Relaxed structures: FeS2

One point defect at a time was put into FeS2: Fe vacancy; S vacancy; Cu interstitial. The perfect cell has 24 atoms. Its lattice was held, and the atoms relaxed.

A neutral Fe vacancy in FeS2 (Pnnm), 24-atom cell, relaxed in r2SCAN:
{"group": "C2/m", "cell": {"a": 8.862, "b": 13.516, "c": 6.985, "beta": 129.37}, "sites": [["Fe", "2b", 0, 0.5, 0], ["Fe", "4g", 0, 0.2449, 0], ["Fe", "4h", 0, 0.1275, 0.5], ["Fe", "4h", 0, 0.3754, 0.5], ["S", "4i", 0.2098, 0.5, 0.6183], ["S", "4i", 0.2128, 0, 0.6175], ["S", "8j", 0.092, 0.374, 0.8826], ["S", "8j", 0.0953, 0.1285, 0.8754], ["S", "8j", 0.2116, 0.2517, 0.6205]]}

A neutral Fe vacancy in FeS2 (Pnnm), 24-atom cell, relaxed in PBEsol:
{"group": "C2/m", "cell": {"a": 8.735, "b": 13.377, "c": 6.893, "beta": 129.31}, "sites": [["Fe", "2b", 0, 0.5, 0], ["Fe", "4g", 0, 0.2451, 0], ["Fe", "4h", 0, 0.1272, 0.5], ["Fe", "4h", 0, 0.3754, 0.5], ["S", "4i", 0.2099, 0.5, 0.6236], ["S", "4i", 0.211, 0, 0.6206], ["S", "8j", 0.0874, 0.3741, 0.8792], ["S", "8j", 0.0906, 0.1272, 0.8732], ["S", "8j", 0.2106, 0.2515, 0.6241]]}

A neutral S vacancy in FeS2 (Pnnm), 24-atom cell, relaxed in r2SCAN:
23
Lattice="-4.4308 5.4003 0 -4.4308 -5.4003 0 4.4308 0 6.758" pbc="T T T"
S -5.14 -2.192 0
Fe -0.068 -0.056 0
Fe -4.407 0.006 0
S -3.517 2.039 0
S -5.36 3.37 0
Fe -2.177 -2.652 1.722
S -3.114 -0.645 1.704
S -5.773 0.67 1.651
S -1.346 0.667 1.702
Fe -2.218 2.701 1.715
S -3.12 4.742 1.673
S -3.556 -3.354 3.37
S -0.912 -2.026 3.381
Fe -4.444 0.002 3.384
Fe -0.013 0.002 3.374
S -3.556 2.046 3.388
S -0.912 3.374 3.377
Fe -2.218 -2.699 5.043
Fe -2.177 2.748 5.036
S -1.346 -4.733 5.056
S -3.12 -0.658 5.085
S 1.317 -0.645 5.054
S -1.342 0.67 5.107

A neutral S vacancy in FeS2 (Pnnm), 24-atom cell, relaxed in PBEsol:
23
Lattice="-4.3675 5.3333 0 -4.3675 -5.3333 0 4.3675 0 6.6883" pbc="T T T"
S -5.118 -2.128 0
Fe -0.06 -0.066 0
Fe -4.347 0.007 0
S -3.436 1.997 0
S -5.307 3.344 0
S -5.66 0.685 1.631
Fe -2.139 -2.626 1.695
S -3.093 -0.662 1.684
S -1.296 0.679 1.68
Fe -2.187 2.672 1.711
S -3.105 4.658 1.655
S -3.481 -3.337 3.322
S -0.918 -1.978 3.343
Fe -4.379 0 3.348
Fe -0.011 0 3.341
S -0.918 3.355 3.345
S -3.481 1.996 3.366
S -1.296 -4.654 5.009
Fe -2.187 -2.661 4.977
S -3.105 -0.675 5.034
S 1.275 -0.662 5.005
Fe -2.139 2.707 4.993
S -1.293 0.685 5.057

A neutral Cu interstitial in FeS2 (Pnnm), 24-atom cell, relaxed in r2SCAN:
{"group": "C2/m", "cell": {"a": 8.862, "b": 13.516, "c": 6.985, "beta": 129.37}, "sites": [["Cu", "2c", 0, 0, 0.5], ["Fe", "4f", 0.25, 0.25, 0.5], ["Fe", "4i", 0.2374, 0.5, 0.5078], ["Fe", "8j", 0.2498, 0.3736, 0.9942], ["S", "4i", 0.1605, 0.5, 0.1229], ["S", "4i", 0.1691, 0, 0.1243], ["S", "8j", 0.0378, 0.3735, 0.3778], ["S", "8j", 0.0461, 0.1283, 0.3502], ["S", "8j", 0.1648, 0.2525, 0.1242]]}

A neutral Cu interstitial in FeS2 (Pnnm), 24-atom cell, relaxed in PBEsol:
{"group": "C2/m", "cell": {"a": 8.735, "b": 13.377, "c": 6.893, "beta": 129.31}, "sites": [["Cu", "2c", 0, 0, 0.5], ["Fe", "4f", 0.25, 0.25, 0.5], ["Fe", "4i", 0.2366, 0.5, 0.5059], ["Fe", "8j", 0.2492, 0.3735, 0.9946], ["S", "4i", 0.1634, 0.5, 0.1244], ["S", "4i", 0.1725, 0, 0.1268], ["S", "8j", 0.0389, 0.3735, 0.3745], ["S", "8j", 0.047, 0.1288, 0.3486], ["S", "8j", 0.1688, 0.252, 0.127]]}
